Relaxed structures: HgO

In HgO, every Hg atom was replaced by Mg, Zn or Cd. Each began in the structure of HgO, and the atoms and the lattice relaxed within its symmetry.

CdO (Cmcm), held on the lattice of HgO, relaxed in PBE+D3(BJ) (VASP):
{"group": "Cmcm", "cell": {"a": 3.619, "b": 6.716, "c": 5.572}, "sites": [["Cd", "4c", 0, 0.1607, 0.75], ["O", "4c", 0, 0.1604, 0.25]]}
